Relaxed structures: Mo4Re

Films of Mo4Re with (100) faces were cut to different thicknesses. Each has the bulk's composition, and bare surfaces. Indices refer to the conventional cell of the ordered crystal (C2/m). On the cubic axes of the simpler crystal in which Mo and Re aren't told apart, (100) is of the type {211}. The in-plane lattice was held at the bulk's, and all atoms relaxed.

The (100) surface of Mo4Re (C2/m), 6.4 Å film, relaxed in PBEsol (GPAW):
5
Lattice="4.4063 0 0 0 2.7061 0 0 0 18.0899" pbc="T T F"
Mo 0 2.637 6.648
Mo 2.203 0.838 7.774
Re 0 1.807 9.045
Mo 2.203 0.07 10.316
Mo 0 0.978 11.441

The (100) surface of Mo4Re (C2/m), 12.7 Å film, relaxed in PBEsol (GPAW):
10
Lattice="4.4063 0 0 0 2.7061 0 0 0 24.4531" pbc="T T F"
Mo 0 2.671 6.678
Mo 2.203 0.854 7.745
Re 0 1.848 9.043
Mo 2.203 0.032 10.279
Mo 0 0.928 11.611
Mo 2.203 1.788 12.842
Mo 0 2.684 14.174
Re 2.203 0.868 15.41
Mo 0 1.862 16.708
Mo 2.203 0.044 17.775

The (100) surface of Mo4Re (C2/m), 19.1 Å film, relaxed in PBEsol (GPAW):
15
Lattice="4.4063 0 0 0 2.7061 0 0 0 30.8164" pbc="T T F"
Mo 0 2.666 6.678
Mo 2.203 0.854 7.743
Re 0 1.849 9.04
Mo 2.203 0.037 10.28
Mo 0 0.917 11.61
Mo 2.203 1.791 12.863
Mo 0 2.699 14.146
Re 2.203 0.908 15.408
Mo 0 1.823 16.67
Mo 2.203 0.025 17.953
Mo 0 0.899 19.206
Mo 2.203 1.78 20.536
Re 0 2.674 21.776
Mo 2.203 0.962 23.074
Mo 0 1.857 24.138
